Relaxed structures: TaCo2Al

In TaCo2Al, one Al atom in 8 was replaced by Cr or Pd. All runs used one cell of 32 atoms, in which the atoms and the lattice relaxed.

Cr substituting for Al in TaCo2Al (Fm-3m), 1 in 8, spin-polarized, relaxed in r2SCAN:
{"group": "Fm-3m", "cell": {"a": 11.847}, "sites": [["Al", "4a", 0, 0, 0], ["Al", "24d", 0, 0.25, 0.25], ["Co", "32f", 0.1253, 0.1253, 0.3747], ["Co", "32f", 0.1253, 0.1253, 0.1253], ["Cr", "4b", 0, 0, 0.5], ["Ta", "8c", 0.25, 0.25, 0.25], ["Ta", "24e", 0, 0, 0.2508]]}

Cr substituting for Al in TaCo2Al (Fm-3m), 1 in 8, spin-polarized, relaxed in PBEsol:
{"group": "Fm-3m", "cell": {"a": 11.778}, "sites": [["Al", "4a", 0, 0, 0], ["Al", "24d", 0, 0.25, 0.25], ["Co", "32f", 0.1253, 0.1253, 0.1253], ["Co", "32f", 0.1253, 0.1253, 0.3747], ["Cr", "4b", 0, 0, 0.5], ["Ta", "8c", 0.25, 0.25, 0.25], ["Ta", "24e", 0, 0, 0.251]]}

Cr substituting for Al in TaCo2Al (Fm-3m), 1 in 8, spin-polarized, relaxed in r2SCAN+rVV10:
{"group": "Fm-3m", "cell": {"a": 11.817}, "sites": [["Al", "4a", 0, 0, 0], ["Al", "24d", 0, 0.25, 0.25], ["Co", "32f", 0.1252, 0.1252, 0.3748], ["Co", "32f", 0.1253, 0.1253, 0.1253], ["Cr", "4b", 0, 0, 0.5], ["Ta", "8c", 0.25, 0.25, 0.25], ["Ta", "24e", 0, 0, 0.2508]]}

Pd substituting for Al in TaCo2Al (Fm-3m), 1 in 8, spin-polarized, relaxed in r2SCAN:
{"group": "Fm-3m", "cell": {"a": 11.835}, "sites": [["Al", "4a", 0, 0, 0], ["Al", "24d", 0, 0.25, 0.25], ["Co", "32f", 0.1242, 0.1242, 0.1242], ["Co", "32f", 0.1292, 0.1292, 0.3708], ["Pd", "4b", 0, 0, 0.5], ["Ta", "8c", 0.25, 0.25, 0.25], ["Ta", "24e", 0, 0, 0.2544]]}

Pd substituting for Al in TaCo2Al (Fm-3m), 1 in 8, spin-polarized, relaxed in PBEsol:
{"group": "Fm-3m", "cell": {"a": 11.767}, "sites": [["Al", "4a", 0, 0, 0], ["Al", "24d", 0, 0.25, 0.25], ["Co", "32f", 0.124, 0.124, 0.124], ["Co", "32f", 0.1294, 0.1294, 0.3706], ["Pd", "4b", 0, 0, 0.5], ["Ta", "8c", 0.25, 0.25, 0.25], ["Ta", "24e", 0, 0, 0.2548]]}

Pd substituting for Al in TaCo2Al (Fm-3m), 1 in 8, spin-polarized, relaxed in r2SCAN+rVV10:
{"group": "Fm-3m", "cell": {"a": 11.805}, "sites": [["Al", "4a", 0, 0, 0], ["Al", "24d", 0, 0.25, 0.25], ["Co", "32f", 0.1242, 0.1242, 0.1242], ["Co", "32f", 0.1292, 0.1292, 0.3708], ["Pd", "4b", 0, 0, 0.5], ["Ta", "8c", 0.25, 0.25, 0.25], ["Ta", "24e", 0, 0, 0.2545]]}
